Relaxed structures: Mg3Cd3Se2Te4

Biaxial strain was applied to Mg3Cd3Se2Te4 in the (0001) plane. Positive strain is tensile. Indices refer to the conventional cell of the ordered crystal (P3m1). The atoms and the rest of the lattice relaxed, so that the only stress is the imposed one.

Mg3Cd3Se2Te4 (P3m1), relaxed in LDA (CP2K):
{"group": "P3m1", "cell": {"a": 4.446, "c": 21.708}, "sites": [["Cd", "1b", "1/3", "2/3", 0.0131], ["Cd", "1b", "1/3", "2/3", 0.6618], ["Cd", "1c", "2/3", "1/3", 0.8372], ["Mg", "1b", "1/3", "2/3", 0.337], ["Mg", "1c", "2/3", "1/3", 0.1631], ["Mg", "1c", "2/3", "1/3", 0.486], ["Se", "1b", "1/3", "2/3", 0.1339], ["Se", "1b", "1/3", "2/3", 0.4553], ["Te", "1b", "1/3", "2/3", 0.7904], ["Te", "1c", "2/3", "1/3", 0.2917], ["Te", "1c", "2/3", "1/3", 0.6147], ["Te", "1c", "2/3", "1/3", 0.9658]]}

Mg3Cd3Se2Te4 (P3m1), -1% biaxial strain in the (0001) plane, relaxed in r2SCAN (our DFT code):
{"group": "P3m1", "cell": {"a": 4.447, "c": 22.147}, "sites": [["Cd", "1b", "1/3", "2/3", 0.0151], ["Cd", "1b", "1/3", "2/3", 0.6611], ["Cd", "1c", "2/3", "1/3", 0.8379], ["Mg", "1b", "1/3", "2/3", 0.3381], ["Mg", "1c", "2/3", "1/3", 0.1654], ["Mg", "1c", "2/3", "1/3", 0.4848], ["Se", "1b", "1/3", "2/3", 0.1352], ["Se", "1b", "1/3", "2/3", 0.4543], ["Te", "1b", "1/3", "2/3", 0.7888], ["Te", "1c", "2/3", "1/3", 0.2921], ["Te", "1c", "2/3", "1/3", 0.6116], ["Te", "1c", "2/3", "1/3", 0.9657]]}

Mg3Cd3Se2Te4 (P3m1), -1% biaxial strain in the (0001) plane, relaxed in PBEsol (our DFT code):
{"group": "P3m1", "cell": {"a": 4.424, "c": 21.934}, "sites": [["Cd", "1b", "1/3", "2/3", 0.0142], ["Cd", "1b", "1/3", "2/3", 0.6617], ["Cd", "1c", "2/3", "1/3", 0.8377], ["Mg", "1b", "1/3", "2/3", 0.3381], ["Mg", "1c", "2/3", "1/3", 0.1641], ["Mg", "1c", "2/3", "1/3", 0.4853], ["Se", "1b", "1/3", "2/3", 0.1343], ["Se", "1b", "1/3", "2/3", 0.4552], ["Te", "1b", "1/3", "2/3", 0.7894], ["Te", "1c", "2/3", "1/3", 0.2916], ["Te", "1c", "2/3", "1/3", 0.6129], ["Te", "1c", "2/3", "1/3", 0.9655]]}

Mg3Cd3Se2Te4 (P3m1), -0.5% biaxial strain in the (0001) plane, relaxed in r2SCAN (our DFT code):
{"group": "P3m1", "cell": {"a": 4.47, "c": 22.056}, "sites": [["Cd", "1b", "1/3", "2/3", 0.0148], ["Cd", "1b", "1/3", "2/3", 0.6607], ["Cd", "1c", "2/3", "1/3", 0.8375], ["Mg", "1b", "1/3", "2/3", 0.3378], ["Mg", "1c", "2/3", "1/3", 0.1651], ["Mg", "1c", "2/3", "1/3", 0.4845], ["Se", "1b", "1/3", "2/3", 0.1355], ["Se", "1b", "1/3", "2/3", 0.4545], ["Te", "1b", "1/3", "2/3", 0.7891], ["Te", "1c", "2/3", "1/3", 0.2925], ["Te", "1c", "2/3", "1/3", 0.6119], ["Te", "1c", "2/3", "1/3", 0.966]]}

Mg3Cd3Se2Te4 (P3m1), -0.5% biaxial strain in the (0001) plane, relaxed in PBEsol (our DFT code):
{"group": "P3m1", "cell": {"a": 4.446, "c": 21.835}, "sites": [["Cd", "1b", "1/3", "2/3", 0.0139], ["Cd", "1b", "1/3", "2/3", 0.6612], ["Cd", "1c", "2/3", "1/3", 0.8373], ["Mg", "1b", "1/3", "2/3", 0.3379], ["Mg", "1c", "2/3", "1/3", 0.1638], ["Mg", "1c", "2/3", "1/3", 0.4848], ["Se", "1b", "1/3", "2/3", 0.1347], ["Se", "1b", "1/3", "2/3", 0.4555], ["Te", "1b", "1/3", "2/3", 0.7897], ["Te", "1c", "2/3", "1/3", 0.292], ["Te", "1c", "2/3", "1/3", 0.6132], ["Te", "1c", "2/3", "1/3", 0.9658]]}

Mg3Cd3Se2Te4 (P3m1), +0.5% biaxial strain in the (0001) plane, relaxed in r2SCAN (our DFT code):
{"group": "P3m1", "cell": {"a": 4.515, "c": 21.876}, "sites": [["Cd", "1b", "1/3", "2/3", 0.0143], ["Cd", "1b", "1/3", "2/3", 0.6599], ["Cd", "1c", "2/3", "1/3", 0.8368], ["Mg", "1b", "1/3", "2/3", 0.3374], ["Mg", "1c", "2/3", "1/3", 0.1647], ["Mg", "1c", "2/3", "1/3", 0.4838], ["Se", "1b", "1/3", "2/3", 0.1361], ["Se", "1b", "1/3", "2/3", 0.4551], ["Te", "1b", "1/3", "2/3", 0.7897], ["Te", "1c", "2/3", "1/3", 0.2932], ["Te", "1c", "2/3", "1/3", 0.6124], ["Te", "1c", "2/3", "1/3", 0.9667]]}

Mg3Cd3Se2Te4 (P3m1), +0.5% biaxial strain in the (0001) plane, relaxed in PBEsol (our DFT code):
{"group": "P3m1", "cell": {"a": 4.491, "c": 21.637}, "sites": [["Cd", "1b", "1/3", "2/3", 0.0135], ["Cd", "1b", "1/3", "2/3", 0.6603], ["Cd", "1c", "2/3", "1/3", 0.8366], ["Mg", "1b", "1/3", "2/3", 0.3374], ["Mg", "1c", "2/3", "1/3", 0.1633], ["Mg", "1c", "2/3", "1/3", 0.4839], ["Se", "1b", "1/3", "2/3", 0.1356], ["Se", "1b", "1/3", "2/3", 0.4561], ["Te", "1b", "1/3", "2/3", 0.7903], ["Te", "1c", "2/3", "1/3", 0.2928], ["Te", "1c", "2/3", "1/3", 0.6136], ["Te", "1c", "2/3", "1/3", 0.9667]]}

Mg3Cd3Se2Te4 (P3m1), +1% biaxial strain in the (0001) plane, relaxed in r2SCAN (our DFT code):
{"group": "P3m1", "cell": {"a": 4.537, "c": 21.786}, "sites": [["Cd", "1b", "1/3", "2/3", 0.014], ["Cd", "1b", "1/3", "2/3", 0.6595], ["Cd", "1c", "2/3", "1/3", 0.8364], ["Mg", "1b", "1/3", "2/3", 0.3372], ["Mg", "1c", "2/3", "1/3", 0.1645], ["Mg", "1c", "2/3", "1/3", 0.4834], ["Se", "1b", "1/3", "2/3", 0.1364], ["Se", "1b", "1/3", "2/3", 0.4553], ["Te", "1b", "1/3", "2/3", 0.79], ["Te", "1c", "2/3", "1/3", 0.2936], ["Te", "1c", "2/3", "1/3", 0.6127], ["Te", "1c", "2/3", "1/3", 0.9671]]}

Mg3Cd3Se2Te4 (P3m1), +1% biaxial strain in the (0001) plane, relaxed in PBEsol (our DFT code):
{"group": "P3m1", "cell": {"a": 4.514, "c": 21.538}, "sites": [["Cd", "1b", "1/3", "2/3", 0.0133], ["Cd", "1b", "1/3", "2/3", 0.6598], ["Cd", "1c", "2/3", "1/3", 0.8362], ["Mg", "1b", "1/3", "2/3", 0.3372], ["Mg", "1c", "2/3", "1/3", 0.163], ["Mg", "1c", "2/3", "1/3", 0.4834], ["Se", "1b", "1/3", "2/3", 0.136], ["Se", "1b", "1/3", "2/3", 0.4564], ["Te", "1b", "1/3", "2/3", 0.7906], ["Te", "1c", "2/3", "1/3", 0.2933], ["Te", "1c", "2/3", "1/3", 0.6138], ["Te", "1c", "2/3", "1/3", 0.9671]]}

Mg3Cd3Se2Te4 (P3m1), +1% biaxial strain in the (0001) plane, other dimensions held, relaxed in r2SCAN (our DFT code):
{"group": "P3m1", "cell": {"a": 4.537, "c": 21.968}, "sites": [["Cd", "1b", "1/3", "2/3", 0.014], ["Cd", "1b", "1/3", "2/3", 0.66], ["Cd", "1c", "2/3", "1/3", 0.8367], ["Mg", "1b", "1/3", "2/3", 0.3374], ["Mg", "1c", "2/3", "1/3", 0.1647], ["Mg", "1c", "2/3", "1/3", 0.4841], ["Se", "1b", "1/3", "2/3", 0.1357], ["Se", "1b", "1/3", "2/3", 0.455], ["Te", "1b", "1/3", "2/3", 0.7899], ["Te", "1c", "2/3", "1/3", 0.2933], ["Te", "1c", "2/3", "1/3", 0.6127], ["Te", "1c", "2/3", "1/3", 0.9667]]}

Mg3Cd3Se2Te4 (P3m1), +1% biaxial strain in the (0001) plane, other dimensions held, relaxed in PBEsol (our DFT code):
{"group": "P3m1", "cell": {"a": 4.514, "c": 21.736}, "sites": [["Cd", "1b", "1/3", "2/3", 0.0131], ["Cd", "1b", "1/3", "2/3", 0.6604], ["Cd", "1c", "2/3", "1/3", 0.8365], ["Mg", "1b", "1/3", "2/3", 0.3374], ["Mg", "1c", "2/3", "1/3", 0.1633], ["Mg", "1c", "2/3", "1/3", 0.4843], ["Se", "1b", "1/3", "2/3", 0.1351], ["Se", "1b", "1/3", "2/3", 0.456], ["Te", "1b", "1/3", "2/3", 0.7904], ["Te", "1c", "2/3", "1/3", 0.2929], ["Te", "1c", "2/3", "1/3", 0.614], ["Te", "1c", "2/3", "1/3", 0.9666]]}

Mg3Cd3Se2Te4 (P3m1), +1% biaxial strain in the (0001) plane, other dimensions held, relaxed in LDA (CP2K):
{"group": "P3m1", "cell": {"a": 4.49, "c": 21.709}, "sites": [["Cd", "1b", "1/3", "2/3", 0.0124], ["Cd", "1b", "1/3", "2/3", 0.6614], ["Cd", "1c", "2/3", "1/3", 0.8366], ["Mg", "1b", "1/3", "2/3", 0.3369], ["Mg", "1c", "2/3", "1/3", 0.1631], ["Mg", "1c", "2/3", "1/3", 0.486], ["Se", "1b", "1/3", "2/3", 0.1338], ["Se", "1b", "1/3", "2/3", 0.4556], ["Te", "1b", "1/3", "2/3", 0.7907], ["Te", "1c", "2/3", "1/3", 0.2923], ["Te", "1c", "2/3", "1/3", 0.6153], ["Te", "1c", "2/3", "1/3", 0.9659]]}
